FeCu3Cd10 (P63/mmc)

The starting structure is that of Cu2Cd5 (P63/mmc), with the Cu on one of its sites replaced by Fe.

VASP relaxed the atoms and the lattice in PBE, with PBE PAW potentials (Fe_pv, Cu, Cd), a 520 eV cutoff, Gaussian smearing of 0.1 eV and 4×4×3 k-points along the computed cell's own vectors. The spins are collinear and spin–orbit coupling is left out, so no moment has an orbital part. An atom's moment is the part within a sphere round it, so the atoms' moments needn't add up to the cell's. In a test, such moments on V to Ni lay typically 0.2 to 0.4 μB from measured ordered moments. In a test, a search of spin orders like the one below ended with antiparallel spins for three in four known antiferromagnets, and with parallel ones for seven in eight ferromagnets.

Computing times, on virtual CPUs of a shared server
Method | k-points | Work | Runs | Total CPU time
PBE (VASP) | 4×4×3 | 1 cell of 28 atoms, relaxed | 3 | 3.3 h
A total includes any relaxation, mostly from another method's geometry, and further runs for band edges, spin states, other properties or references, whose cells and meshes can differ.

The PBE formation energy is against the pure elements, each relaxed by the same method, and has no fitted corrections. In a test on known compounds, such values lay typically 0.05 eV per atom from measured enthalpies, and over 0.18 in one case of ten.

The crystal is hexagonal (P63/mmc). Its 28-atom cell in POSCAR format:
FeCu3Cd10
1.0
8.3311 0 0
-4.1655 7.2149 0
0 0 8.9727
Fe Cu Cd
2 6 20
Direct
0.6667 0.3333 0.25
0.3333 0.6667 0.75
0.8905 0.781 0.75
0.1095 0.8905 0.25
0.781 0.8905 0.25
0.219 0.1095 0.75
0.8905 0.1095 0.75
0.1095 0.219 0.25
0.2043 0.4086 0.9598
0.7957 0.2043 0.4598
0.4086 0.2043 0.4598
0.5914 0.7957 0.9598
0.2043 0.7957 0.9598
0.7957 0.5914 0.0402
0.7957 0.2043 0.0402
0.7957 0.5914 0.4598
0.4086 0.2043 0.0402
0.5914 0.7957 0.5402
0.2043 0.4086 0.5402
0.2043 0.7957 0.5402
0.5352 0.0705 0.75
0.4648 0.5352 0.25
0.0705 0.5352 0.25
0.9295 0.4648 0.75
0.5352 0.4648 0.75
0.4648 0.9295 0.25
0 0 0.5
0 0 0

Spin moments in μB, in the same order of atoms:
PBE: 2.36 2.36 0.00 0.00 0.00 0.00 0.00 0.00 −0.02 −0.02 −0.02 −0.02 −0.02 −0.02 −0.02 −0.02 −0.02 −0.02 −0.02 −0.02 −0.01 −0.01 −0.01 −0.01 −0.01 −0.01 −0.01 −0.01

Property | Method and value
Net spin moment of the 28-atom cell | PBE gives 4.35 μB
Formation energy | PBE gives 0.096 eV/atom
Volume | PBE gives 19.26 Å³ per atom

In PBE the state given has parallel spins, and no gap or one of under 0.1 eV. Its spins started with sizes of 3 μB on Fe. The crystal was first relaxed from a start with parallel spins, and one other pattern of signs was then tried at that geometry. The first state is the one given. The other had antiparallel spins that cancel, and lay 42 meV per atom of Fe above it. An order that wasn't tried may lie lower. The relaxation kept the symmetry of the atoms and their starting spins. Any distortions of under 0.02 Å were then averaged out.

As the formation energy is positive, the crystal is unstable against its elements in this method.